Y3Sc4N7 (C2/m)

The starting structure is that of ScN (Fm-3m), with 3/7 of the Sc replaced by Y in one ordered arrangement.

Method
VASP relaxed the cell in PBE, with PBE PAW potentials (N, Sc_sv, Y_sv), a 520 eV cutoff, Gaussian smearing of 0.02 eV. A copy was also relaxed with the machine-learned potential PET-OMat-S+D3(BJ).

Computing times, on virtual CPUs of a shared server
Method | k-points | One run
PBE (VASP) | 8×8×3 | 2.9 min on 6 CPUs
PET-OMat-S+D3(BJ) | n/a | under 1 s on 1 CPU
One run is the wall time to compute the 14-atom cell from scratch, at fixed geometry with those k-points, plus any analysis of its bands, orbitals and charges, which differs between methods.

Structure
The crystal is monoclinic (C2/m). Its primitive cell in extended XYZ format, in Å:
14
Lattice="-1.657 -5.5058 0 1.657 -5.5058 0 0 1.0207 9.9131" pbc="T T T"
N 0 -9.924 2.148
N 0 -4.995 4.957
N 0 -0.067 7.765
N 0 -7.086 0.694
N 0 -2.069 3.583
N 0 -7.922 6.33
N 0 -2.905 9.219
Sc 0 -1.007 5.688
Sc 0 -6.988 8.5
Sc 0 -3.003 1.413
Sc 0 -8.984 4.225
Y 0 0 0
Y 0 -6.012 2.876
Y 0 -3.978 7.037

Y has 6 N at 2.32 to 2.43 Å; Sc has 6 N at 2.27 to 2.36 Å.

Properties
Band gap (eV): PBE gives 0.06
Formation energy (eV/atom): PBE gives −1.786, PET-OMat-S+D3(BJ) gives −1.997
Volume per atom (Å³): PBE gives 12.92, PET-OMat-S+D3(BJ) gives 12.59
Bulk modulus (GPa): PET-OMat-S+D3(BJ) gives 179

Stability
At 0 K, PET-OMat-S+D3(BJ) finds no imaginary vibration in a supercell of 56 atoms.